CdZnSi4O10 (Amm2)

CdZnSi4O10 was modelled from CdZnSn4O10 (Amm2; itself made from ZnSn2O5 by substitution) by replacing Sn by Si.

VASP relaxed the cell in r2SCAN, with PBE PAW potentials (O, Si, Zn, Cd), a 520 eV cutoff, Gaussian smearing of 0.1 eV. A copy was also relaxed with PBEsol (VASP) and the machine-learned potential MACE-MPA-0.

Computing times, on virtual CPUs of a shared AMD EPYC server
Method | k-points | One run
r2SCAN (VASP) | 3×7×7 | 4.2 min on 8 CPUs
PBEsol (VASP) | 3×7×7 | 2.8 min on 2 CPUs
MACE-MPA-0 | n/a | under 1 s on 1 CPU
One run is the wall time to compute the 16-atom cell from scratch, at fixed geometry with those k-points, plus any analysis of its bands, orbitals and charges, which differs between methods.

The cell's proportions changed by 26% as it relaxed.

Property | r2SCAN | PBEsol | MACE-MPA-0
Band gap (eV) | 3.33 | 2.73 | n/a
Formation energy (eV/atom) | −2.419 | −2.289 | −2.308
Volume per atom (Å³) | 10.05 | 10.08 | 10.42
Bulk modulus (GPa) | n/a | n/a | 168
Harmonic-mean electron mass (m_e) | 0.441 | 0.400 | n/a

In r2SCAN the gap is indirect; the valence edge is mainly O p.

At 0 K, MACE-MPA-0 finds no imaginary vibration in a supercell of 64 atoms.

The crystal is orthorhombic (Amm2). Its primitive cell in POSCAR format:
CdZnSi4O10
1.0
9.9704 0 0
0 -5.2222 1.5437
0 -5.2222 -1.5437
O Zn Cd Si
10 1 1 4
Direct
0.5 0.8538 0.8538
0 0.1668 0.1668
0.6923 0.3334 0.3334
0.8144 0.6638 0.6638
0.1856 0.6638 0.6638
0.3077 0.3334 0.3334
0.1425 0.9416 0.9416
0.3417 0.0537 0.0537
0.8575 0.9416 0.9416
0.6583 0.0537 0.0537
0 0.806 0.806
0.5 0.1922 0.1922
0.1667 0.1007 0.1007
0.3245 0.8974 0.8974
0.6755 0.8974 0.8974
0.8333 0.1007 0.1007

Zn has 6 O at 2.01 to 2.37 Å; Cd has 6 O at 2.14 to 2.42 Å; Si has 5 O at 1.64 to 1.87 Å.